Relaxed structures: NbWMo2S8

One point defect at a time was put into NbWMo2S8: Nb-on-Mo antisite (site 1 of 2); H interstitial. The perfect cell has 24 atoms. Its lattice was held, and the atoms relaxed.

A neutral Nb-on-Mo antisite (site 1 of 2) in NbWMo2S8 (P1), 24-atom cell, relaxed in PBE+D3(BJ):
24
Lattice="0.0003 6.3844 0.0001 1.1194 3.1922 -5.4211 -12.2531 -1.5966 0.2926" pbc="T T T"
Nb -1.994 4.764 -5.107
Nb -1.994 8.005 -5.107
S -3.767 3.192 -4.546
S -3.724 6.384 -4.516
S -9.917 3.192 -3.937
S -0.587 3.192 -3.89
S -9.916 6.384 -3.937
S -0.639 6.384 -3.88
S -6.876 3.192 -3.309
S -6.875 6.384 -3.309
Mo -8.582 1.596 -2.723
Mo -8.582 4.788 -2.723
Nb -2.544 3.192 -2.439
Mo -2.55 6.384 -2.411
S -4.277 1.578 -1.836
S -4.277 4.806 -1.836
S -10.476 1.596 -1.224
S -1.193 1.578 -1.198
S -10.476 4.788 -1.224
S -1.193 4.806 -1.198
S -7.437 1.595 -0.596
S -7.437 4.788 -0.596
W -9.145 0 -0.001
W -9.144 3.192 -0.001

A neutral H interstitial in NbWMo2S8 (P1), 24-atom cell, relaxed in PBE+D3(BJ):
25
Lattice="0.0003 6.3844 0.0001 1.1194 3.1922 -5.4211 -12.2531 -1.5966 0.2926" pbc="T T T"
Nb -2.002 4.867 -5.068
Nb -2.002 8.03 -5.068
S -3.755 3.256 -4.465
S -3.757 6.449 -4.47
S -9.926 3.254 -3.897
S -9.925 6.449 -3.897
S -0.631 3.256 -3.821
S -0.626 6.448 -3.824
S -6.884 3.256 -3.269
S -6.884 6.447 -3.266
Mo -8.59 1.659 -2.682
Mo -8.592 4.851 -2.682
Mo -2.555 3.256 -2.388
Mo -2.556 6.448 -2.382
S -4.28 1.686 -1.828
S -4.279 4.826 -1.828
S -10.483 1.66 -1.183
S -1.194 1.686 -1.19
S -1.194 4.826 -1.19
S -10.484 4.851 -1.181
H -2.923 0.064 -0.613
S -7.444 1.658 -0.555
S -7.445 4.852 -0.556
W -9.153 0.063 0.039
W -9.151 3.255 0.04
